Relaxed structures: YPtAuIn

One point defect at a time was put into YPtAuIn: Pt-on-Y antisite; Y-on-Pt antisite. The perfect cell has 32 atoms. Its lattice was held, and the atoms relaxed.

YPtAuIn (F-43m), relaxed in r2SCAN (VASP):
{"group": "F-43m", "cell": {"a": 6.862}, "sites": [["Au", "4c", 0.25, 0.25, 0.25], ["In", "4b", 0, 0, 0.5], ["Pt", "4d", 0.25, 0.25, 0.75], ["Y", "4a", 0, 0, 0]]}

YPtAuIn (F-43m), relaxed in PBEsol (VASP):
{"group": "F-43m", "cell": {"a": 6.798}, "sites": [["Au", "4c", 0.25, 0.25, 0.25], ["In", "4b", 0, 0, 0.5], ["Pt", "4d", 0.25, 0.25, 0.75], ["Y", "4a", 0, 0, 0]]}

A neutral Pt-on-Y antisite in YPtAuIn (F-43m), 32-atom cell, relaxed in r2SCAN (VASP):
{"group": "F-43m", "cell": {"a": 13.724}, "sites": [["Au", "16e", 0.1159, 0.1159, 0.8841], ["Au", "16e", 0.1254, 0.1254, 0.3746], ["In", "4c", 0.25, 0.25, 0.25], ["In", "4d", 0.25, 0.25, 0.75], ["In", "24f", 0, 0, 0.2512], ["Pt", "4a", 0, 0, 0], ["Pt", "16e", 0.1174, 0.1174, 0.1174], ["Pt", "16e", 0.1263, 0.1263, 0.6263], ["Y", "4b", 0, 0, 0.5], ["Y", "24g", 0.0005, 0.25, 0.75]]}

A neutral Pt-on-Y antisite in YPtAuIn (F-43m), 32-atom cell, relaxed in PBEsol (VASP):
{"group": "F-43m", "cell": {"a": 13.595}, "sites": [["Au", "16e", 0.1162, 0.1162, 0.8838], ["Au", "16e", 0.1256, 0.1256, 0.3744], ["In", "4c", 0.25, 0.25, 0.25], ["In", "4d", 0.25, 0.25, 0.75], ["In", "24f", 0, 0, 0.2517], ["Pt", "4a", 0, 0, 0], ["Pt", "16e", 0.1175, 0.1175, 0.1175], ["Pt", "16e", 0.1261, 0.1261, 0.6261], ["Y", "4b", 0, 0, 0.5], ["Y", "24g", 0.0006, 0.25, 0.75]]}

A neutral Y-on-Pt antisite in YPtAuIn (F-43m), 32-atom cell, relaxed in r2SCAN (VASP):
{"group": "F-43m", "cell": {"a": 13.724}, "sites": [["Au", "4a", 0, 0, 0], ["Au", "4b", 0, 0, 0.5], ["Au", "24g", 0.019, 0.25, 0.75], ["In", "16e", 0.1178, 0.1178, 0.8822], ["In", "16e", 0.1297, 0.1297, 0.3703], ["Pt", "4c", 0.25, 0.25, 0.25], ["Pt", "24f", 0, 0, 0.2498], ["Y", "4d", 0.25, 0.25, 0.75], ["Y", "16e", 0.1151, 0.1151, 0.6151], ["Y", "16e", 0.1273, 0.1273, 0.1273]]}

A neutral Y-on-Pt antisite in YPtAuIn (F-43m), 32-atom cell, relaxed in PBEsol (VASP):
{"group": "F-43m", "cell": {"a": 13.595}, "sites": [["Au", "4a", 0, 0, 0], ["Au", "4b", 0, 0, 0.5], ["Au", "24g", 0.0156, 0.25, 0.75], ["In", "16e", 0.1184, 0.1184, 0.8816], ["In", "16e", 0.1292, 0.1292, 0.3708], ["Pt", "4c", 0.25, 0.25, 0.25], ["Pt", "24f", 0, 0, 0.2498], ["Y", "4d", 0.25, 0.25, 0.75], ["Y", "16e", 0.1159, 0.1159, 0.6159], ["Y", "16e", 0.1271, 0.1271, 0.1271]]}
